Trigonal Cs2RbFe3F9 from first principles

The starting structure is that of CsNiF3 (R-3m), with Ni replaced by Fe, and the Cs on one of its sites replaced by Rb.

VASP relaxed the atoms and the lattice in PBE+U, with PBE PAW potentials (F, Fe_pv, Rb_sv, Cs_sv), a 520 eV cutoff, Gaussian smearing of 0.05 eV, U = 5.3 eV on Fe d and 4×4×4 k-points along the computed cell's own vectors. r2SCAN was run once at that geometry, with no U, from the same starting spins. The spins are collinear and spin–orbit coupling is left out, so no moment has an orbital part. An atom's moment is the part within a sphere round it, so the atoms' moments needn't add up to the cell's. In a test, such moments on V to Ni lay typically 0.2 to 0.4 μB from measured ordered moments. In a test, a search of spin orders like the one below ended with antiparallel spins for three in four known antiferromagnets, and with parallel ones for seven in eight ferromagnets.

Computing times, on virtual CPUs of a shared server
Method | k-points | Work | Runs | Total CPU time
PBE+U (VASP) | 4×4×4 | 1 cell of 15 atoms, relaxed | 7 | 2.6 h
r2SCAN (VASP) | 4×4×4 | 1 cell of 15 atoms, fixed geometry | 1 | 3.1 h
A total includes any relaxation, mostly from another method's geometry, and further runs for band edges, spin states, other properties or references, whose cells and meshes can differ.

The PBE+U formation energy is against the pure elements, each relaxed by the same method but with no U on Fe. It includes the fitted corrections of Wang et al. (2021) that the Materials Project uses: −0.462 eV for each F and −2.256 eV for each Fe. In a test on known compounds, such values lay typically 0.05 eV per atom from measured enthalpies, and over 0.18 in one case of ten. It doesn't show whether the crystal is stable against other compounds.

The crystal is trigonal (R-3m). Its 15-atom cell in POSCAR format:
Cs2RbFe3F9
1.0
3.1713 5.4929 0
-3.1713 5.4929 0
0 -3.6619 7.5613
F Fe Rb Cs
9 3 1 2
Direct
0 0.5 0
0.5 0 0
0.5 0.5 0
0.2931 0.2931 0.3209
0.7346 0.2931 0.3209
0.2931 0.7346 0.3209
0.7069 0.2654 0.6792
0.7069 0.7069 0.6792
0.2654 0.7069 0.6792
0.5 0.5 0.5
0.6217 0.6217 0.8652
0.3783 0.3783 0.1348
0 0 0
0.7864 0.7864 0.3592
0.2136 0.2136 0.6408

Spin moments in μB, in the same order of atoms:
PBE+U: 0.00 0.00 0.00 0.00 0.00 0.00 0.04 0.04 0.04 3.77 3.77 −3.77 0.00 0.00 0.00
r2SCAN: 0.00 0.00 0.00 0.00 0.00 0.00 0.07 0.07 0.07 3.68 3.68 −3.68 0.00 0.00 0.00

Net spin moment of the 15-atom cell: PBE+U gives 4.00 μB, r2SCAN gives 3.98 μB
Formation energy: PBE+U gives −2.764 eV/atom
Volume: PBE+U gives 17.56 Å³ per atom

In PBE+U the state given has antiparallel spins that don't cancel, and a gap at the computed k-points. Its spins started with sizes of 5 μB on Fe. The crystal was first relaxed from a start with parallel spins, and two other patterns of signs were then tried at that geometry. The lower lay 6 meV per atom of Fe below the first state, so it was relaxed in its turn and is the one given. The first had parallel spins, with a net moment of 12.00 μB for this cell. So small a difference leaves the true order open. The relaxation kept the symmetry of the atoms and their starting spins. Any distortions of under 0.02 Å were then averaged out.